Relaxed structures: RuIr

In RuIr, one Ru atom in 16 was replaced by Ag or Pt. All runs used one cell of 32 atoms, in which the atoms and the lattice relaxed.

Ag substituting for Ru in RuIr (R-3m), 1 in 16, relaxed in PBEsol (Quantum ESPRESSO):
{"group": "R-3m", "cell": {"a": 10.747, "c": 13.211}, "sites": [["Ag", "3b", 0, 0, 0.5], ["Ir", "3a", 0, 0, 0], ["Ir", "9e", 0, 0.5, 0], ["Ir", "18f", 0, 0.2498, 0], ["Ir", "18h", 0.0846, 0.1692, 0.6696], ["Ru", "9d", 0, 0.5, 0.5], ["Ru", "18g", 0, 0.2546, 0.5], ["Ru", "18h", 0.0834, 0.1668, 0.1667]]}
